Relaxed structures: MnSiSb2

Films of MnSiSb2 with (11-20) faces were cut to different thicknesses. Each has the bulk's composition, and bare surfaces. Indices refer to the conventional cell of the ordered crystal (P3m1). The in-plane lattice was held at the bulk's, and all atoms relaxed.

The (11-20) surface of MnSiSb2 (P3m1), 4.0 Å film, spin-polarized, relaxed in PBEsol (VASP):
8
Lattice="7.5318 0 0 0 6.9766 0 0 0 15.0156" pbc="T T F"
Sb 1.21 3.604 5.986
Sb 4.854 5.771 6.432
Si 3.448 3.756 7.101
Mn 7.435 5.474 7.368
Mn 7.435 1.986 7.648
Si 3.448 0.267 7.915
Sb 4.854 2.282 8.583
Sb 1.21 0.116 9.029

The (11-20) surface of MnSiSb2 (P3m1), 6.0 Å film, spin-polarized, relaxed in PBEsol (VASP):
12
Lattice="7.5318 0 0 0 6.9766 0 0 0 17.0311" pbc="T T F"
Sb 1.337 3.138 6.214
Sb 4.777 6.099 6.314
Mn 7.112 4.935 7.17
Si 3.379 4.219 7.345
Si 3.786 0.12 8.516
Mn 0.234 2.509 8.516
Sb 5.1 2.495 8.516
Sb 0.978 6.931 8.516
Si 3.379 4.219 9.686
Mn 7.112 4.935 9.861
Sb 4.777 6.099 10.717
Sb 1.337 3.138 10.817

The (11-20) surface of MnSiSb2 (P3m1), 8.1 Å film, spin-polarized, relaxed in PBEsol (VASP):
16
Lattice="7.5318 0 0 0 6.9766 0 0 0 19.0467" pbc="T T F"
Sb 5.407 5.857 6.408
Sb 0.932 4.142 6.661
Si 3.512 4.374 7.417
Mn 0.069 2.318 8.233
Sb 5.001 2.273 8.355
Mn 6.686 4.818 8.536
Si 3.807 6.518 8.461
Sb 0.948 6.909 8.696
Sb 0.948 3.421 10.351
Mn 6.686 1.33 10.51
Si 3.807 3.029 10.586
Sb 5.001 5.761 10.691
Mn 0.069 5.806 10.814
Si 3.512 0.886 11.63
Sb 0.932 0.654 12.386
Sb 5.407 2.369 12.639
